Computed properties of Ir3Ni3GeSi2 (P-6)

This crystal was derived from Pd3Ni3GeSi2 (P-6; itself made from PdNiSi by substitution) by replacing Pd by Ir.

Method
PBE: plane-wave DFT (VASP), gave the structure
PET-OMat-S: machine-learned potential, relaxed for itself

Computing times, on virtual CPUs of a shared server
Method | k-points | One run
PBE (VASP) | 6×6×9 | 3.8 min on 1 CPU
PET-OMat-S | n/a | under 1 s on 1 CPU
One run is the wall time to compute the 9-atom cell from scratch, at fixed geometry with those k-points, plus any analysis of its bands, orbitals and charges, which differs between methods.

The density of states is a broadened average over interpolated bands, and can be 20% or more from the value at the Fermi level itself. The properties listed below are for a state with no moment on Ni.

Structure
The crystal is hexagonal (P-6). Its primitive cell in extended XYZ format, in Å:
9
Lattice="6.0107 0 0 -3.0053 5.2054 0 0 0 3.689" pbc="T T T"
Si 0 3.47 0
Si 3.005 1.735 1.844
Ni 2.265 0.446 0
Ni 4.492 1.738 0
Ni 2.259 3.021 0
Ge 0 0 3.689
Ir -1.699 3.774 1.844
Ir 0.586 1.847 1.844
Ir 1.113 4.789 1.844

Properties
Property | Method and value
Formation energy (eV/atom) | PBE gives −0.408, PET-OMat-S gives −0.416
Volume per atom (Å³) | PBE gives 12.82, PET-OMat-S gives 12.76
Bulk modulus (GPa) | PET-OMat-S gives 220
Density of states at E_F (states/eV per atom) | PBE gives 0.56

It has no band gap in PBE, and the states at the Fermi level are mainly Ir d and Ni d.

Stability
At 0 K, PET-OMat-S finds no imaginary vibration in a supercell of 72 atoms.